Relaxed structures: Pt3Ga7

One point defect at a time was put into Pt3Ga7: Ga vacancy (7-fold site); Pt vacancy; Pt interstitial. The perfect cell has 40 atoms. Its lattice was held, and the atoms relaxed.

Pt3Ga7 (Im-3m), relaxed in PBEsol:
{"group": "Im-3m", "cell": {"a": 8.765}, "sites": [["Ga", "12d", 0, 0.25, 0.5], ["Ga", "16f", 0.1654, 0.1654, 0.1654], ["Pt", "12e", 0, 0, 0.3411]]}

A neutral Ga vacancy (7-fold site) in Pt3Ga7 (Im-3m), 40-atom cell, relaxed in PBEsol:
{"group": "R3m", "cell": {"a": 12.396, "c": 15.181}, "sites": [["Ga", "3a", 0, 0, 0.1631], ["Ga", "3a", 0, 0, 0.3364], ["Ga", "3a", 0, 0, 0.6467], ["Ga", "9b", 0.1005, 0.5503, 0.2234], ["Ga", "9b", 0.1093, 0.5546, 0.7223], ["Ga", "9b", 0.1975, 0.0987, 0.9407], ["Ga", "9b", 0.2169, 0.1085, 0.4473], ["Ga", "18c", 0.0006, 0.2464, 0.752], ["Ga", "18c", 0.0028, 0.2496, 0.2498], ["Pt", "9b", 0.0964, 0.5482, 0.5548], ["Pt", "9b", 0.1058, 0.5529, 0.0539], ["Pt", "9b", 0.2208, 0.4416, 0.2824], ["Pt", "9b", 0.221, 0.4419, 0.7778]]}

A neutral Pt vacancy in Pt3Ga7 (Im-3m), 40-atom cell, relaxed in PBEsol:
{"group": "P4mm", "cell": {"a": 8.765, "c": 8.765}, "sites": [["Ga", "2c", 0, 0.5, 0.2483], ["Ga", "2c", 0, 0.5, 0.7501], ["Ga", "4d", 0.1601, 0.1601, 0.827], ["Ga", "4d", 0.1639, 0.1639, 0.1695], ["Ga", "4d", 0.3337, 0.3337, 0.6614], ["Ga", "4d", 0.3356, 0.3356, 0.3326], ["Ga", "4e", 0, 0.2437, 0.513], ["Ga", "4f", 0.2498, 0.5, 0.9981], ["Pt", "1a", 0, 0, 0.3578], ["Pt", "1b", 0.5, 0.5, 0.1554], ["Pt", "1b", 0.5, 0.5, 0.8363], ["Pt", "4e", 0, 0.3386, 0.9988], ["Pt", "4f", 0.1578, 0.5, 0.4983]]}

A neutral Pt interstitial in Pt3Ga7 (Im-3m), 40-atom cell, relaxed in PBEsol:
{"group": "Pm-3m", "cell": {"a": 8.765}, "sites": [["Ga", "8g", 0.1765, 0.1765, 0.1765], ["Ga", "8g", 0.3403, 0.3403, 0.3403], ["Ga", "12h", 0, 0.2496, 0.5], ["Pt", "1a", 0, 0, 0], ["Pt", "6e", 0, 0, 0.3387], ["Pt", "6f", 0.1574, 0.5, 0.5]]}
